Relaxed structures: Hf3TiN4

In Hf3TiN4, one N atom in 24 (site 1 of 5) was replaced by B, C or O. All runs used one cell of 48 atoms, in which the atoms and the lattice relaxed.

Hf3TiN4 (C2/m), relaxed in r2SCAN:
{"group": "C2/m", "cell": {"a": 10.007, "b": 4.467, "c": 8.939, "beta": 116.66}, "sites": [["Hf", "2a", 0, 0, 0], ["Hf", "2c", 0, 0, 0.5], ["Hf", "4i", 0.0037, 0.5, 0.756], ["Hf", "4i", 0.2499, 0.5, 0.6311], ["N", "2b", 0, 0.5, 0], ["N", "2d", 0, 0.5, 0.5], ["N", "4i", 0.0016, 0, 0.7518], ["N", "4i", 0.2489, 0.5, 0.3734], ["N", "4i", 0.249, 0, 0.1224], ["Ti", "4i", 0.2481, 0, 0.8823]]}

Hf3TiN4 (C2/m), relaxed in PBEsol:
{"group": "C2/m", "cell": {"a": 9.943, "b": 4.444, "c": 8.881, "beta": 116.63}, "sites": [["Hf", "2a", 0, 0, 0], ["Hf", "2c", 0, 0, 0.5], ["Hf", "4i", 0.0035, 0.5, 0.7555], ["Hf", "4i", 0.2496, 0, 0.3696], ["N", "2b", 0, 0.5, 0], ["N", "2d", 0, 0.5, 0.5], ["N", "4i", 0.0032, 0, 0.7525], ["N", "4i", 0.2489, 0.5, 0.3721], ["N", "4i", 0.249, 0, 0.121], ["Ti", "4i", 0.2487, 0, 0.8809]]}

B substituting for N (site 1 of 5) in Hf3TiN4 (C2/m), 1 in 24, relaxed in r2SCAN:
{"group": "C2/m", "cell": {"a": 10.019, "b": 13.461, "c": 8.957, "beta": 116.64}, "sites": [["B", "2b", 0, 0.5, 0], ["Hf", "2a", 0, 0, 0], ["Hf", "2c", 0, 0, 0.5], ["Hf", "4g", 0, 0.3325, 0], ["Hf", "4h", 0, 0.3328, 0.5], ["Hf", "4i", 0.0021, 0.5, 0.7536], ["Hf", "4i", 0.2465, 0.5, 0.6289], ["Hf", "8j", 0.0025, 0.166, 0.7558], ["Hf", "8j", 0.2488, 0.1664, 0.6312], ["N", "2d", 0, 0.5, 0.5], ["N", "4g", 0, 0.1654, 0], ["N", "4h", 0, 0.1666, 0.5], ["N", "4i", 0.0007, 0, 0.7516], ["N", "4i", 0.2482, 0, 0.1228], ["N", "4i", 0.2488, 0, 0.6231], ["N", "8j", 0.0017, 0.3318, 0.7503], ["N", "8j", 0.249, 0.1669, 0.3743], ["N", "8j", 0.2491, 0.1684, 0.8767], ["Ti", "4i", 0.2423, 0.5, 0.1138], ["Ti", "8j", 0.2478, 0.1642, 0.116]]}

B substituting for N (site 1 of 5) in Hf3TiN4 (C2/m), 1 in 24, relaxed in PBEsol:
{"group": "C2/m", "cell": {"a": 9.957, "b": 13.389, "c": 8.898, "beta": 116.64}, "sites": [["B", "2b", 0, 0.5, 0], ["Hf", "2a", 0, 0, 0], ["Hf", "2c", 0, 0, 0.5], ["Hf", "4g", 0, 0.3317, 0], ["Hf", "4h", 0, 0.3328, 0.5], ["Hf", "4i", 0.0024, 0.5, 0.7522], ["Hf", "4i", 0.2478, 0.5, 0.6289], ["Hf", "8j", 0.0026, 0.1661, 0.755], ["Hf", "8j", 0.2496, 0.1664, 0.6305], ["N", "2d", 0, 0.5, 0.5], ["N", "4g", 0, 0.1653, 0], ["N", "4h", 0, 0.1666, 0.5], ["N", "4i", 0.002, 0, 0.7521], ["N", "4i", 0.2483, 0, 0.1215], ["N", "4i", 0.2493, 0, 0.6251], ["N", "8j", 0.0033, 0.3322, 0.7515], ["N", "8j", 0.2491, 0.1668, 0.3729], ["N", "8j", 0.2497, 0.168, 0.8783], ["Ti", "4i", 0.2444, 0.5, 0.1161], ["Ti", "8j", 0.2482, 0.1651, 0.1176]]}

C substituting for N (site 1 of 5) in Hf3TiN4 (C2/m), 1 in 24, relaxed in r2SCAN:
{"group": "C2/m", "cell": {"a": 10.007, "b": 13.432, "c": 8.944, "beta": 116.61}, "sites": [["C", "2b", 0, 0.5, 0], ["Hf", "2a", 0, 0, 0], ["Hf", "2c", 0, 0, 0.5], ["Hf", "4g", 0, 0.3338, 0], ["Hf", "4h", 0, 0.333, 0.5], ["Hf", "4i", 0.0027, 0.5, 0.7563], ["Hf", "4i", 0.2481, 0.5, 0.6303], ["Hf", "8j", 0.003, 0.1662, 0.756], ["Hf", "8j", 0.2492, 0.1667, 0.6308], ["N", "2d", 0, 0.5, 0.5], ["N", "4g", 0, 0.166, 0], ["N", "4h", 0, "1/6", 0.5], ["N", "4i", 0.0018, 0, 0.752], ["N", "4i", 0.249, 0, 0.1226], ["N", "4i", 0.2499, 0.5, 0.3753], ["N", "8j", 0.0017, 0.3326, 0.7512], ["N", "8j", 0.2489, 0.1666, 0.3737], ["N", "8j", 0.25, 0.1675, 0.8771], ["Ti", "4i", 0.2434, 0.5, 0.1136], ["Ti", "8j", 0.2498, 0.1654, 0.1171]]}

C substituting for N (site 1 of 5) in Hf3TiN4 (C2/m), 1 in 24, relaxed in PBEsol:
{"group": "C2/m", "cell": {"a": 9.943, "b": 13.359, "c": 8.887, "beta": 116.6}, "sites": [["C", "2b", 0, 0.5, 0], ["Hf", "2a", 0, 0, 0], ["Hf", "2c", 0, 0, 0.5], ["Hf", "4g", 0, 0.3335, 0], ["Hf", "4h", 0, 0.3331, 0.5], ["Hf", "4i", 0.0027, 0.5, 0.7553], ["Hf", "4i", 0.249, 0.5, 0.6298], ["Hf", "8j", 0.0029, 0.1663, 0.7553], ["Hf", "8j", 0.2499, 0.1667, 0.6301], ["N", "2d", 0, 0.5, 0.5], ["N", "4g", 0, 0.166, 0], ["N", "4h", 0, 0.1667, 0.5], ["N", "4i", 0.0032, 0, 0.7526], ["N", "4i", 0.249, 0, 0.1213], ["N", "4i", 0.2497, 0.5, 0.3736], ["N", "8j", 0.0033, 0.3328, 0.7522], ["N", "8j", 0.2489, 0.1666, 0.3723], ["N", "8j", 0.2497, 0.3327, 0.1215], ["Ti", "4i", 0.244, 0.5, 0.1155], ["Ti", "8j", 0.2496, 0.1656, 0.1186]]}

O substituting for N (site 1 of 5) in Hf3TiN4 (C2/m), 1 in 24, relaxed in r2SCAN:
{"group": "C2/m", "cell": {"a": 10.023, "b": 13.394, "c": 8.943, "beta": 116.72}, "sites": [["Hf", "2a", 0, 0, 0], ["Hf", "2c", 0, 0, 0.5], ["Hf", "4g", 0, 0.3285, 0], ["Hf", "4h", 0, 0.3332, 0.5], ["Hf", "4i", 0.0042, 0.5, 0.7469], ["Hf", "4i", 0.2489, 0, 0.369], ["Hf", "8j", 0.0039, 0.1671, 0.7552], ["Hf", "8j", 0.2495, 0.3336, 0.3676], ["N", "2d", 0, 0.5, 0.5], ["N", "4g", 0, 0.1666, 0], ["N", "4h", 0, 0.1665, 0.5], ["N", "4i", 0.0003, 0, 0.7509], ["N", "4i", 0.2477, 0.5, 0.3705], ["N", "4i", 0.2491, 0, 0.1211], ["N", "8j", 0.0014, 0.334, 0.7525], ["N", "8j", 0.2477, 0.3348, 0.1216], ["N", "8j", 0.249, 0.1669, 0.3736], ["O", "2b", 0, 0.5, 0], ["Ti", "4i", 0.2366, 0, 0.8748], ["Ti", "8j", 0.2465, 0.3318, 0.8834]]}

O substituting for N (site 1 of 5) in Hf3TiN4 (C2/m), 1 in 24, relaxed in PBEsol:
{"group": "C2/m", "cell": {"a": 9.958, "b": 13.325, "c": 8.887, "beta": 116.69}, "sites": [["Hf", "2a", 0, 0, 0], ["Hf", "2c", 0, 0, 0.5], ["Hf", "4g", 0, 0.3289, 0], ["Hf", "4h", 0, 0.3332, 0.5], ["Hf", "4i", 0.0039, 0.5, 0.7476], ["Hf", "4i", 0.2483, 0, 0.3696], ["Hf", "8j", 0.0034, 0.1672, 0.7547], ["Hf", "8j", 0.2489, 0.3336, 0.3681], ["N", "2d", 0, 0.5, 0.5], ["N", "4g", 0, 0.1666, 0], ["N", "4h", 0, 0.1665, 0.5], ["N", "4i", 0.002, 0, 0.7517], ["N", "4i", 0.248, 0.5, 0.3695], ["N", "4i", 0.2491, 0, 0.12], ["N", "8j", 0.0029, 0.3339, 0.753], ["N", "8j", 0.2481, 0.3345, 0.1204], ["N", "8j", 0.2491, 0.1669, 0.3723], ["O", "2b", 0, 0.5, 0], ["Ti", "4i", 0.237, 0, 0.8741], ["Ti", "8j", 0.2468, 0.3324, 0.8817]]}
